Computed properties of Y4GeSe3 (P2/c)

Y4GeSe3 was derived from Sc4GeSe3 (I4/mmm) by rearranging the Ge and Se atoms into a pattern of space group P2/c, then replacing Sc by Y.

The geometry is from r2SCAN (VASP, 500 eV cutoff) under symmetry constraints. Values from PBEsol (GPAW) and the machine-learned potential SevenNet-0 follow a separate relaxation.

Computing times, on virtual CPUs of a shared Intel Xeon server
Method | k-points | One run
r2SCAN (VASP) | 5×5×4 | not given
r2SCAN (GPAW) | 5×5×4 | 12 min on 8 CPUs
PBEsol (GPAW) | 5×5×4 | 4.5 min on 8 CPUs
SevenNet-0 | n/a | under 1 s on 1 CPU
One run is the wall time to compute the 16-atom cell from scratch, at fixed geometry with those k-points, plus any analysis of its bands, orbitals and charges, which differs between methods.

The density of states is a broadened average over interpolated bands, and can be 20% or more from the value at the Fermi level itself.

data_Y4GeSe3
_symmetry_space_group_name_H-M 'P2/c'
_symmetry_Int_Tables_number 13
_cell_length_a 7.115
_cell_length_b 8.219
_cell_length_c 7.105
_cell_angle_alpha 90
_cell_angle_beta 109.49
_cell_angle_gamma 90
loop_
_atom_site_label
_atom_site_fract_x
_atom_site_fract_y
_atom_site_fract_z
Y1 0.239 0.3815 0.001
Y2 0.243 0.1341 0.4909
Ge1 0 0.3743 0.25
Se1 0.5 0.1213 0.25
Se2 0.5 0.628 0.25
Se3 0 0.1228 0.75

Formation energy (eV/atom): r2SCAN gives −1.893, PBEsol gives −1.715, SevenNet-0 gives −1.652
Volume per atom (Å³): r2SCAN gives 24.48, PBEsol gives 23.47, SevenNet-0 gives 24.61
Bulk modulus (GPa): SevenNet-0 gives 74
Density of states within 0.4 eV of E_F (states/eV per atom): r2SCAN gives 0.34, PBEsol gives 0.34

It has no band gap in r2SCAN, and the states at the Fermi level are mainly Y d.

At 0 K, SevenNet-0 finds no imaginary vibration at the zone centre.